Relaxed structures: GdAlO3

In GdAlO3, one Al atom in 8 was replaced by Ni or As. All runs used one cell of 40 atoms, in which the atoms and the lattice relaxed.

Ni substituting for Al in GdAlO3 (Pnma), 1 in 8, spin-polarized, relaxed in PBEsol:
{"group": "P-1", "cell": {"a": 7.437, "b": 7.524, "c": 9.067, "alpha": 113.63, "beta": 113.84, "gamma": 91.34}, "sites": [["Al", "1c", 0, 0.5, 0], ["Al", "1d", 0.5, 0, 0], ["Al", "1e", 0.5, 0.5, 0], ["Al", "2i", 0.2511, 0.7519, 0.5009], ["Al", "2i", 0.2528, 0.2524, 0.5025], ["Gd", "2i", 0.1444, 0.5964, 0.7489], ["Gd", "2i", 0.1541, 0.1096, 0.7504], ["Gd", "2i", 0.3415, 0.3945, 0.2497], ["Gd", "2i", 0.3528, 0.9048, 0.2474], ["Ni", "1a", 0, 0, 0], ["O", "2i", 0.0209, 0.2325, 0.5403], ["O", "2i", 0.0214, 0.716, 0.9531], ["O", "2i", 0.0923, 0.0747, 0.2507], ["O", "2i", 0.1736, 0.6593, 0.2518], ["O", "2i", 0.1918, 0.4806, 0.4594], ["O", "2i", 0.231, 0.4375, 0.9591], ["O", "2i", 0.2703, 0.0651, 0.0444], ["O", "2i", 0.3096, 0.0221, 0.5418], ["O", "2i", 0.3289, 0.8479, 0.7516], ["O", "2i", 0.4062, 0.4232, 0.7506], ["O", "2i", 0.4781, 0.2675, 0.4571], ["O", "2i", 0.4801, 0.7715, 0.0398]]}

Ni substituting for Al in GdAlO3 (Pnma), 1 in 8, spin-polarized, relaxed in r2SCAN:
{"group": "P-1", "cell": {"a": 7.452, "b": 7.54, "c": 9.096, "alpha": 113.72, "beta": 113.88, "gamma": 91.1}, "sites": [["Al", "1c", 0, 0.5, 0], ["Al", "1d", 0.5, 0, 0], ["Al", "1e", 0.5, 0.5, 0], ["Al", "2i", 0.251, 0.7519, 0.501], ["Al", "2i", 0.2527, 0.2524, 0.5027], ["Gd", "2i", 0.1428, 0.5986, 0.7492], ["Gd", "2i", 0.1518, 0.1108, 0.7504], ["Gd", "2i", 0.3443, 0.3937, 0.2499], ["Gd", "2i", 0.3545, 0.9022, 0.2479], ["Ni", "1a", 0, 0, 0], ["O", "2i", 0.0197, 0.7161, 0.9549], ["O", "2i", 0.0202, 0.2341, 0.5388], ["O", "2i", 0.0935, 0.0773, 0.251], ["O", "2i", 0.1714, 0.6587, 0.2521], ["O", "2i", 0.1951, 0.4814, 0.4611], ["O", "2i", 0.2324, 0.4402, 0.9609], ["O", "2i", 0.27, 0.0622, 0.0428], ["O", "2i", 0.3064, 0.0212, 0.5404], ["O", "2i", 0.3306, 0.8486, 0.7516], ["O", "2i", 0.4052, 0.4206, 0.7506], ["O", "2i", 0.4789, 0.2658, 0.4589], ["O", "2i", 0.4809, 0.7708, 0.0382]]}

Ni substituting for Al in GdAlO3 (Pnma), 1 in 8, spin-polarized, relaxed in HSE06:
{"group": "P-1", "cell": {"a": 7.451, "b": 7.54, "c": 9.078, "alpha": 113.71, "beta": 113.82, "gamma": 91.27}, "sites": [["Al", "1c", 0, 0.5, 0], ["Al", "1d", 0.5, 0, 0], ["Al", "1e", 0.5, 0.5, 0], ["Al", "2i", 0.251, 0.7518, 0.5011], ["Al", "2i", 0.2524, 0.252, 0.5021], ["Gd", "2i", 0.1439, 0.5969, 0.7493], ["Gd", "2i", 0.1532, 0.1097, 0.7502], ["Gd", "2i", 0.3431, 0.3945, 0.2496], ["Gd", "2i", 0.3541, 0.903, 0.2481], ["Ni", "1a", 0, 0, 0], ["O", "2i", 0.0204, 0.2329, 0.5389], ["O", "2i", 0.0205, 0.7158, 0.9549], ["O", "2i", 0.0932, 0.0758, 0.2493], ["O", "2i", 0.1726, 0.6585, 0.2524], ["O", "2i", 0.1936, 0.4809, 0.4604], ["O", "2i", 0.2324, 0.439, 0.9604], ["O", "2i", 0.2689, 0.0625, 0.0426], ["O", "2i", 0.3076, 0.0213, 0.5405], ["O", "2i", 0.3297, 0.8485, 0.7516], ["O", "2i", 0.4051, 0.4212, 0.7504], ["O", "2i", 0.4784, 0.2665, 0.4581], ["O", "2i", 0.4804, 0.7712, 0.0387]]}

As substituting for Al in GdAlO3 (Pnma), 1 in 8, spin-polarized, relaxed in PBEsol:
{"group": "P-1", "cell": {"a": 7.544, "b": 7.545, "c": 9.155, "alpha": 113.61, "beta": 113.58, "gamma": 91.5}, "sites": [["Al", "1c", 0, 0.5, 0], ["Al", "1d", 0.5, 0, 0], ["Al", "1e", 0.5, 0.5, 0], ["Al", "2i", 0.249, 0.7518, 0.4992], ["Al", "2i", 0.2505, 0.2522, 0.5041], ["As", "1a", 0, 0, 0], ["Gd", "2i", 0.0938, 0.6402, 0.7473], ["Gd", "2i", 0.1104, 0.1607, 0.7505], ["Gd", "2i", 0.4035, 0.3475, 0.2555], ["Gd", "2i", 0.4099, 0.8546, 0.2532], ["O", "2i", 0.0228, 0.3146, 0.5495], ["O", "2i", 0.0702, 0.0994, 0.2675], ["O", "2i", 0.0771, 0.294, 0.0552], ["O", "2i", 0.1547, 0.6836, 0.2511], ["O", "2i", 0.2306, 0.5265, 0.9588], ["O", "2i", 0.2357, 0.0239, 0.5482], ["O", "2i", 0.2696, 0.4797, 0.4592], ["O", "2i", 0.2913, 0.9804, 0.0533], ["O", "2i", 0.339, 0.8228, 0.748], ["O", "2i", 0.4223, 0.405, 0.7504], ["O", "2i", 0.4339, 0.2319, 0.9606], ["O", "2i", 0.4792, 0.1903, 0.4588]]}

As substituting for Al in GdAlO3 (Pnma), 1 in 8, spin-polarized, relaxed in r2SCAN:
{"group": "P-1", "cell": {"a": 7.559, "b": 7.56, "c": 9.185, "alpha": 113.69, "beta": 113.65, "gamma": 91.26}, "sites": [["Al", "1c", 0, 0.5, 0], ["Al", "1d", 0.5, 0, 0], ["Al", "1e", 0.5, 0.5, 0], ["Al", "2i", 0.2488, 0.7518, 0.4992], ["Al", "2i", 0.2506, 0.2523, 0.5045], ["As", "1a", 0, 0, 0], ["Gd", "2i", 0.096, 0.6393, 0.7473], ["Gd", "2i", 0.1112, 0.1583, 0.7506], ["Gd", "2i", 0.4025, 0.3495, 0.2556], ["Gd", "2i", 0.4078, 0.8556, 0.2532], ["O", "2i", 0.0222, 0.3119, 0.5481], ["O", "2i", 0.0738, 0.1006, 0.2681], ["O", "2i", 0.0748, 0.2935, 0.0532], ["O", "2i", 0.1538, 0.6815, 0.2513], ["O", "2i", 0.2315, 0.526, 0.9604], ["O", "2i", 0.2369, 0.0232, 0.5468], ["O", "2i", 0.2684, 0.4806, 0.4609], ["O", "2i", 0.2912, 0.981, 0.0514], ["O", "2i", 0.3395, 0.8252, 0.7479], ["O", "2i", 0.4203, 0.4042, 0.7504], ["O", "2i", 0.4361, 0.233, 0.9622], ["O", "2i", 0.4803, 0.1933, 0.4606]]}

As substituting for Al in GdAlO3 (Pnma), 1 in 8, spin-polarized, relaxed in HSE06:
{"group": "P-1", "cell": {"a": 7.557, "b": 7.559, "c": 9.172, "alpha": 113.61, "beta": 113.65, "gamma": 91.43}, "sites": [["Al", "1c", 0, 0.5, 0], ["Al", "1d", 0.5, 0, 0], ["Al", "1e", 0.5, 0.5, 0], ["Al", "2i", 0.2491, 0.7518, 0.4993], ["Al", "2i", 0.2503, 0.2519, 0.504], ["As", "1a", 0, 0, 0], ["Gd", "2i", 0.0951, 0.6397, 0.747], ["Gd", "2i", 0.1102, 0.1597, 0.7503], ["Gd", "2i", 0.403, 0.3487, 0.2555], ["Gd", "2i", 0.4091, 0.8549, 0.2529], ["O", "2i", 0.022, 0.313, 0.5483], ["O", "2i", 0.0727, 0.1007, 0.2675], ["O", "2i", 0.0744, 0.293, 0.0531], ["O", "2i", 0.1543, 0.6823, 0.2514], ["O", "2i", 0.2313, 0.5259, 0.9598], ["O", "2i", 0.236, 0.0234, 0.5472], ["O", "2i", 0.2693, 0.4802, 0.4605], ["O", "2i", 0.2905, 0.9802, 0.0508], ["O", "2i", 0.3402, 0.8241, 0.7478], ["O", "2i", 0.4209, 0.404, 0.7502], ["O", "2i", 0.4352, 0.2329, 0.9616], ["O", "2i", 0.4799, 0.1918, 0.4599]]}
